Relaxed structures: Pt3TeSe3S2

In Pt3TeSe3S2, every Pt atom was replaced by Zr or Sn. Each began in the structure of Pt3TeSe3S2, and the atoms and the lattice relaxed within its symmetry.

Sn3TeSe3S2 (R3), relaxed in r2SCAN (VASP):
{"group": "R3", "cell": {"a": 6.638, "c": 19.883}, "sites": [["S", "3a", 0, 0, 0.5947], ["S", "3a", 0, 0, 0.9283], ["Se", "9b", 0.0012, 0.6704, 0.4123], ["Sn", "9b", 0, 0.3423, 0.3329], ["Te", "3a", 0, 0, 0.2414]]}

Zr3TeSe3S2 (R3), held on the lattice of Pt3TeSe3S2, relaxed in PBEsol (VASP) (doubtful):
{"group": "R3", "cell": {"a": 6.47, "c": 14.98}, "sites": [["S", "3a", 0, 0, 0.24], ["S", "3a", 0, 0, 0.9096], ["Se", "9b", 0.0044, 0.6884, 0.7633], ["Te", "3a", 0, 0, 0.5636], ["Zr", "9b", 0.0247, 0.3352, 0.999]]}
